Computed properties of GeC3Si12 (I-4m2)

This crystal was built from GeSi3 (P-4m2; itself made from Si by substitution) by replacing 75% of the Ge by C in an ordered pattern.

How was it computed?
The geometry is from PBEsol (GPAW, 500 eV cutoff) under symmetry constraints. Values from the machine-learned potential PET-MAD-S 1.6 follow a separate relaxation.

Computing times, on virtual CPUs of a shared server
Method | k-points | One run
PBEsol (GPAW) | 6×6×6 | 3.5 min on 2 CPUs
PET-MAD-S 1.6 | n/a | under 1 s on 1 CPU
One run is the wall time to compute the 16-atom cell from scratch, at fixed geometry with those k-points, plus any analysis of its bands, orbitals and charges, which differs between methods.

The density of states is a broadened average over interpolated bands, and can be 20% or more from the value at the Fermi level itself. The formation energy's elemental references include diamond-cubic C.

Where are the atoms?
The crystal is tetragonal (I-4m2). Its primitive cell in extended XYZ format, in Å:
16
Lattice="-3.566 -3.566 5.069 3.566 -3.566 -5.069 3.566 3.566 5.069" pbc="T T T"
Si -1.782 -1.782 2.535
Si 1.782 -1.782 2.535
Si 1.782 1.782 2.535
Si 1.784 -1.784 -2.535
Si 5.329 0 1.037
Si 1.803 0 1.037
Si 2.012 -3.566 1.142
Si 1.554 0 6.211
Si 0 -1.803 4.032
Si 3.566 -2.012 3.927
Si 3.566 2.012 3.927
Si 3.566 -1.763 -1.037
C 0 0 0.015
C 3.566 0 0
C 0 0 5.054
Ge 0 -3.566 0

What does the calculation predict?
Method | Formation energy (eV/atom) | Volume per atom (Å³) | Bulk modulus (GPa) | Density of states within 0.4 eV of E_F (states/eV per atom)
PBEsol | 0.257 | 16.11 | n/a | 0.14
PET-MAD-S 1.6 | 0.245 | 16.09 | 113 | n/a

It has no band gap in PBEsol. The tight-binding model GFN1-xTB has no result, as it failed a test of convergence.

What is known of its stability?
At 0 K, PET-MAD-S 1.6 finds no imaginary vibration at the zone centre. In PBEsol it is unstable against its elements.